Relaxed structures: Ge2Ga2S5

Biaxial strain was applied to Ge2Ga2S5 in the (0001) plane. Positive strain is tensile. Indices refer to the conventional cell of the ordered crystal (P-3m1). The atoms and the rest of the lattice relaxed, so that the only stress is the imposed one.

Ge2Ga2S5 (P-3m1), -1.2% biaxial strain in the (0001) plane, relaxed in r2SCAN+rVV10 (VASP):
{"group": "P-3m1", "cell": {"a": 3.587, "c": 15.115}, "sites": [["Ga", "2c", 0, 0, 0.3244], ["Ge", "2d", "1/3", "2/3", 0.8924], ["S", "1a", 0, 0, 0], ["S", "2d", "1/3", "2/3", 0.2115], ["S", "2d", "1/3", "2/3", 0.6025]]}

Ge2Ga2S5 (P-3m1), -1.2% biaxial strain in the (0001) plane, relaxed in rev-vdW-DF2 (VASP):
{"group": "P-3m1", "cell": {"a": 3.613, "c": 15.145}, "sites": [["Ga", "2c", 0, 0, 0.3266], ["Ge", "2d", "1/3", "2/3", 0.8915], ["S", "1a", 0, 0, 0], ["S", "2d", "1/3", "2/3", 0.2135], ["S", "2d", "1/3", "2/3", 0.5993]]}

Ge2Ga2S5 (P-3m1), -1.2% biaxial strain in the (0001) plane, relaxed in LDA (GPAW):
{"group": "P-3m1", "cell": {"a": 3.55, "c": 14.815}, "sites": [["Ga", "2c", 0, 0, 0.3257], ["Ge", "2d", "1/3", "2/3", 0.8918], ["S", "1a", 0, 0, 0], ["S", "2d", "1/3", "2/3", 0.2124], ["S", "2d", "1/3", "2/3", 0.598]]}

Ge2Ga2S5 (P-3m1), -2.4% biaxial strain in the (0001) plane, relaxed in r2SCAN+rVV10 (VASP):
{"group": "P-3m1", "cell": {"a": 3.543, "c": 15.277}, "sites": [["Ga", "2c", 0, 0, 0.3236], ["Ge", "2d", "1/3", "2/3", 0.8925], ["S", "1a", 0, 0, 0], ["S", "2d", "1/3", "2/3", 0.2118], ["S", "2d", "1/3", "2/3", 0.6027]]}

Ge2Ga2S5 (P-3m1), -2.4% biaxial strain in the (0001) plane, relaxed in rev-vdW-DF2 (VASP):
{"group": "P-3m1", "cell": {"a": 3.569, "c": 15.289}, "sites": [["Ga", "2c", 0, 0, 0.3263], ["Ge", "2d", "1/3", "2/3", 0.8914], ["S", "1a", 0, 0, 0], ["S", "2d", "1/3", "2/3", 0.2141], ["S", "2d", "1/3", "2/3", 0.5991]]}

Ge2Ga2S5 (P-3m1), -2.4% biaxial strain in the (0001) plane, relaxed in LDA (GPAW):
{"group": "P-3m1", "cell": {"a": 3.507, "c": 14.985}, "sites": [["Ga", "2c", 0, 0, 0.3252], ["Ge", "2d", "1/3", "2/3", 0.8916], ["S", "1a", 0, 0, 0], ["S", "2d", "1/3", "2/3", 0.2127], ["S", "2d", "1/3", "2/3", 0.5979]]}

Ge2Ga2S5 (P-3m1), -3.6% biaxial strain in the (0001) plane, relaxed in r2SCAN+rVV10 (VASP):
{"group": "P-3m1", "cell": {"a": 3.5, "c": 15.409}, "sites": [["Ga", "2c", 0, 0, 0.3238], ["Ge", "2d", "1/3", "2/3", 0.8921], ["S", "1a", 0, 0, 0], ["S", "2d", "1/3", "2/3", 0.2126], ["S", "2d", "1/3", "2/3", 0.6019]]}

Ge2Ga2S5 (P-3m1), -3.6% biaxial strain in the (0001) plane, relaxed in rev-vdW-DF2 (VASP):
{"group": "P-3m1", "cell": {"a": 3.525, "c": 15.441}, "sites": [["Ga", "2c", 0, 0, 0.326], ["Ge", "2d", "1/3", "2/3", 0.8911], ["S", "1a", 0, 0, 0], ["S", "2d", "1/3", "2/3", 0.2145], ["S", "2d", "1/3", "2/3", 0.5988]]}

Ge2Ga2S5 (P-3m1), -3.6% biaxial strain in the (0001) plane, relaxed in LDA (GPAW):
{"group": "P-3m1", "cell": {"a": 3.464, "c": 15.144}, "sites": [["Ga", "2c", 0, 0, 0.3253], ["Ge", "2d", "1/3", "2/3", 0.8912], ["S", "1a", 0, 0, 0], ["S", "2d", "1/3", "2/3", 0.2133], ["S", "2d", "1/3", "2/3", 0.5973]]}

Ge2Ga2S5 (P-3m1), -3.6% biaxial strain in the (0001) plane, other dimensions held, relaxed in r2SCAN+rVV10 (VASP):
{"group": "P-3m1", "cell": {"a": 3.5, "c": 14.969}, "sites": [["Ga", "2c", 0, 0, 0.3288], ["Ge", "2d", "1/3", "2/3", 0.8906], ["S", "1a", 0, 0, 0], ["S", "2d", "1/3", "2/3", 0.2156], ["S", "2d", "1/3", "2/3", 0.5954]]}

Ge2Ga2S5 (P-3m1), -3.6% biaxial strain in the (0001) plane, other dimensions held, relaxed in rev-vdW-DF2 (VASP):
{"group": "P-3m1", "cell": {"a": 3.525, "c": 15.004}, "sites": [["Ga", "2c", 0, 0, 0.3306], ["Ge", "2d", "1/3", "2/3", 0.8898], ["S", "1a", 0, 0, 0], ["S", "2d", "1/3", "2/3", 0.2174], ["S", "2d", "1/3", "2/3", 0.5927]]}

Ge2Ga2S5 (P-3m1), -3.6% biaxial strain in the (0001) plane, other dimensions held, relaxed in LDA (GPAW):
{"group": "P-3m1", "cell": {"a": 3.464, "c": 14.652}, "sites": [["Ga", "2c", 0, 0, 0.3308], ["Ge", "2d", "1/3", "2/3", 0.8897], ["S", "1a", 0, 0, 0], ["S", "2d", "1/3", "2/3", 0.2165], ["S", "2d", "1/3", "2/3", 0.5898]]}
